Computed properties of InCuPdSn (P3m1)

This crystal was built from InAuPdSn (P3m1; itself made from PdAuSn2 by substitution) by replacing Au by Cu.

The geometry is from PBEsol (420 eV cutoff) under symmetry constraints. Values from the machine-learned potential PET-OMat-S follow a separate relaxation.

Computing times, on virtual CPUs of a shared Intel Xeon (Granite Rapids) server
Method | k-points | One run
PBEsol | 10×10×7 | 56 s on 1 CPU
r2SCAN | 10×10×7 | 62 s on 1 CPU
PET-OMat-S | n/a | under 1 s on 1 CPU
One run is the wall time to compute the 4-atom cell from scratch, at fixed geometry with those k-points, plus any analysis of its bands, orbitals and charges, which differs between methods.

The plasma energy is the unscreened one, from the bands' slopes on the Fermi surface, which was sampled on a fine grid of its own, and not on the k-mesh. It is not the plasmon's energy, which is shifted by transitions between bands. Among metals that have been measured, Drude fits to optical data mostly come within 10% of such values for simple and noble metals. They are up to about 40% lower for transition metals and their compounds, and lower still for strongly correlated ones. The mean over directions is a root mean square. The resistivity is only the part that phonons cause in a perfect, ordered crystal, by the Boltzmann equation with harmonic phonons and no thermal expansion. In tests, half of 39 compounds measured 1.2 to 2 times PBEsol's, in part from their defects. A third measured more, carbides often several times as much, and a few somewhat less. The mean over directions is the inverse of the mean conductivity, and is near a polycrystal's value.

The crystal is trigonal (P3m1). Its primitive cell in extended XYZ format, in Å:
4
Lattice="4.082 0 0 -2.041 3.5351 0 0 0 5.2688" pbc="T T T"
Pd 0 0 5.261
In 0 2.357 1.363
Sn 2.041 1.178 3.908
Cu 0 0 2.64

Formation energy (eV/atom): PBEsol gives −0.251, PET-OMat-S gives −0.232
Volume per atom (Å³): PBEsol gives 19.01, PET-OMat-S gives 20.11
Resistivity from phonons at 300 K (mean over directions), in μΩ cm: PBEsol gives 10.6
Drude plasma energy (mean over directions), in eV: PBEsol gives 7.54

It has no band gap in PBEsol.

At 0 K, PBEsol finds no imaginary vibration in a supercell of 72 atoms.